Computed properties of Ca2Cr3As2O2 (I-4m2)

Ca2Cr3As2O2 was modelled from Ba2Cr3As2O2 (I4/mmm) by replacing Ba by Ca.

Structure relaxed by PBEsol in our DFT code. Relaxed separately: the hybrid HSE06 (our DFT code), the machine-learned potential PET-OMat-S and r2SCAN (our DFT code).

Computing times, on virtual CPUs of a shared AMD EPYC server
Method | k-points | One run
PBEsol (our DFT code) | 8×8×8 | 1.8 min on 1 CPU
r2SCAN (our DFT code) | 8×8×8 | 80 s on 1 CPU
SCAN+rVV10 (VASP) | 8×8×8 | not given
HSE06 (our DFT code) | 8×8×8 | 2 min on 16 CPUs
PET-OMat-S | n/a | under 1 s on 1 CPU
PBEsol+DMFT (w2dynamics) | 10×10×10 | not given
One run is the wall time to compute the 9-atom cell from scratch, at fixed geometry with those k-points, plus any analysis of its bands, orbitals and charges, which differs between methods. DMFT's k-points and times are for primitive cells, which can have fewer atoms, and one run covers its bands and all the iterations of its loop.

The relaxed crystal lies within 0.1 Å of the higher symmetry I4/mmm. In a test of crystals so near a higher symmetry, about one in twenty had stopped over 1 meV per atom short of its minimum. HSE06 tends to make a metal's bands too wide and its moments too large, so a GGA is often nearer to measurement. The density of states is a broadened average over interpolated bands, and can be 20% or more from the value at the Fermi level itself. Bulk Ca2Cr3As2O2 was computed with one antiparallel order, which can lower its symmetry. At its relaxed geometry under PBEsol, the parallel order ends about 115 meV per magnetic atom higher, and no other order was tried.

The crystal is tetragonal (I-4m2). Its primitive cell in extended XYZ format, in Å:
9
Lattice="0 -3.9053 0 -3.9053 0 0 1.9526 -1.9526 -8.5366" pbc="T T T"
O 0 -1.953 -0.019
O 0 -1.953 -8.518
Cr 0 0 0
Cr -1.953 -3.905 -4.268
Cr 0 -1.953 -4.268
As -1.953 -1.953 -5.758
As 0 -3.905 -2.779
Ca -1.953 -1.953 -1.52
Ca 0 -3.905 -7.017

At 0 K, PET-OMat-S finds it unstable, with imaginary vibration at the zone centre (down to 239i cm⁻¹).

Property | PBEsol | HSE06 | PET-OMat-S | r2SCAN
Formation energy (eV/atom) | −1.324 | −1.519 | n/a | −1.591
Spin moment per atom (μB) | 0.35 | 0.33 | n/a | 0.34
Volume per atom (Å³) | 14.47 | 15.50 | 15.77 | 15.32
Density of states at E_F (states/eV per atom) | 0.33 | 0.19 | n/a | 0.25

It has no band gap in PBEsol, and the states at the Fermi level are mainly Cr d. It has none in HSE06 either. Dynamical mean-field theory (PBEsol+DMFT in w2dynamics; U = 5.7 eV and J = 0.7 eV on Cr d; a static U of 2 eV on As p and 8 eV on O p) describes the paramagnet at 600 K. Such results depend on U and J, and some true Mott insulators stay metals. The paramagnet is a bad metal, in which d electrons of Cr scatter too strongly to form quasiparticles, so it has no mass enhancement. It has unscreened d moments of up to 3.3 μB.